Relaxed structures: Co2Pt2Cu3

Biaxial strain was applied to Co2Pt2Cu3 in the (001) plane. Positive strain is tensile. Indices refer to the conventional cell of the ordered crystal (C2/m). The atoms and the rest of the lattice relaxed, so that the only stress is the imposed one.

Co2Pt2Cu3 (C2/m), spin-polarized, relaxed in PBEsol:
{"group": "C2/m", "cell": {"a": 10.919, "b": 2.654, "c": 6.388, "beta": 110.77}, "sites": [["Co", "4i", 0.1472, 0.5, 0.9351], ["Cu", "2d", 0, 0.5, 0.5], ["Cu", "4i", 0.0625, 0, 0.2054], ["Pt", "4i", 0.2143, 0, 0.6548]]}

Co2Pt2Cu3 (C2/m), -0.75% biaxial strain in the (001) plane, spin-polarized, relaxed in PBEsol:
{"group": "C2/m", "cell": {"a": 10.836, "b": 2.634, "c": 6.413, "beta": 110.15}, "sites": [["Co", "4i", 0.1473, 0.5, 0.9367], ["Cu", "2d", 0, 0.5, 0.5], ["Cu", "4i", 0.0618, 0, 0.2054], ["Pt", "4i", 0.2148, 0, 0.6558]]}

Co2Pt2Cu3 (C2/m), +0.75% biaxial strain in the (001) plane, spin-polarized, relaxed in PBEsol:
{"group": "C2/m", "cell": {"a": 11.001, "b": 2.674, "c": 6.367, "beta": 111.3}, "sites": [["Co", "4i", 0.1471, 0.5, 0.9337], ["Cu", "2d", 0, 0.5, 0.5], ["Cu", "4i", 0.0632, 0, 0.2054], ["Pt", "4i", 0.2138, 0, 0.654]]}

Co2Pt2Cu3 (C2/m), +1.5% biaxial strain in the (001) plane, spin-polarized, relaxed in PBEsol:
{"group": "C2/m", "cell": {"a": 11.083, "b": 2.694, "c": 6.347, "beta": 111.77}, "sites": [["Co", "4i", 0.1471, 0.5, 0.9326], ["Cu", "2d", 0, 0.5, 0.5], ["Cu", "4i", 0.0638, 0, 0.2053], ["Pt", "4i", 0.2134, 0, 0.6531]]}

Co2Pt2Cu3 (C2/m), +1.5% biaxial strain in the (001) plane, other dimensions held, spin-polarized, relaxed in PBEsol:
{"group": "C2/m", "cell": {"a": 11.083, "b": 2.694, "c": 6.4, "beta": 111.05}, "sites": [["Co", "4i", 0.1479, 0.5, 0.934], ["Cu", "2d", 0, 0.5, 0.5], ["Cu", "4i", 0.0635, 0, 0.2051], ["Pt", "4i", 0.2137, 0, 0.6538]]}
